Relaxed structures: SnSi4CGe4

In SnSi4CGe4, every Si atom was replaced by Hf or Pb. Each began in the structure of SnSi4CGe4, and the atoms and the lattice relaxed within its symmetry.

SnSi4CGe4 (R3m), unstable to distortion according to a learned potential, relaxed in r2SCAN (VASP):
{"group": "R3m", "cell": {"a": 3.85, "c": 47.626}, "sites": [["C", "3a", 0, 0, 0.9494], ["Ge", "3a", 0, 0, 0.1542], ["Ge", "3a", 0, 0, 0.3401], ["Ge", "3a", 0, 0, 0.5552], ["Ge", "3a", 0, 0, 0.7537], ["Si", "3a", 0, 0, 0.2046], ["Si", "3a", 0, 0, 0.6053], ["Si", "3a", 0, 0, 0.8034], ["Si", "3a", 0, 0, 0.9891], ["Sn", "3a", 0, 0, 0.3949]]}

SnSi4CGe4 (R3m), unstable to distortion according to a learned potential, relaxed in PBEsol (VASP):
{"group": "R3m", "cell": {"a": 3.835, "c": 47.623}, "sites": [["C", "3a", 0, 0, 0.9492], ["Ge", "3a", 0, 0, 0.1544], ["Ge", "3a", 0, 0, 0.3399], ["Ge", "3a", 0, 0, 0.5554], ["Ge", "3a", 0, 0, 0.7538], ["Si", "3a", 0, 0, 0.2047], ["Si", "3a", 0, 0, 0.6056], ["Si", "3a", 0, 0, 0.8035], ["Si", "3a", 0, 0, 0.9889], ["Sn", "3a", 0, 0, 0.3947]]}

SnSi4CGe4 (R3m), unstable to distortion according to a learned potential, relaxed in MS2 (VASP):
{"group": "R3m", "cell": {"a": 3.846, "c": 47.704}, "sites": [["C", "3a", 0, 0, 0.9495], ["Ge", "3a", 0, 0, 0.1543], ["Ge", "3a", 0, 0, 0.3398], ["Ge", "3a", 0, 0, 0.5554], ["Ge", "3a", 0, 0, 0.7537], ["Si", "3a", 0, 0, 0.2047], ["Si", "3a", 0, 0, 0.6056], ["Si", "3a", 0, 0, 0.8035], ["Si", "3a", 0, 0, 0.989], ["Sn", "3a", 0, 0, 0.3946]]}

SnPb4CGe4 (R3m), relaxed in PBEsol (VASP):
{"group": "R3m", "cell": {"a": 4.285, "c": 53.44}, "sites": [["C", "3a", 0, 0, 0.951], ["Ge", "3a", 0, 0, 0.1513], ["Ge", "3a", 0, 0, 0.3474], ["Ge", "3a", 0, 0, 0.5551], ["Ge", "3a", 0, 0, 0.7473], ["Pb", "3a", 0, 0, 0.2022], ["Pb", "3a", 0, 0, 0.607], ["Pb", "3a", 0, 0, 0.7984], ["Pb", "3a", 0, 0, 0.9937], ["Sn", "3a", 0, 0, 0.3967]]}

SnPb4CGe4 (R3m), relaxed in MS2 (VASP):
{"group": "R3m", "cell": {"a": 4.295, "c": 53.443}, "sites": [["C", "3a", 0, 0, 0.0493], ["Ge", "3a", 0, 0, 0.2527], ["Ge", "3a", 0, 0, 0.4449], ["Ge", "3a", 0, 0, 0.6526], ["Ge", "3a", 0, 0, 0.8487], ["Pb", "3a", 0, 0, 0.0061], ["Pb", "3a", 0, 0, 0.2016], ["Pb", "3a", 0, 0, 0.3931], ["Pb", "3a", 0, 0, 0.7978], ["Sn", "3a", 0, 0, 0.6032]]}
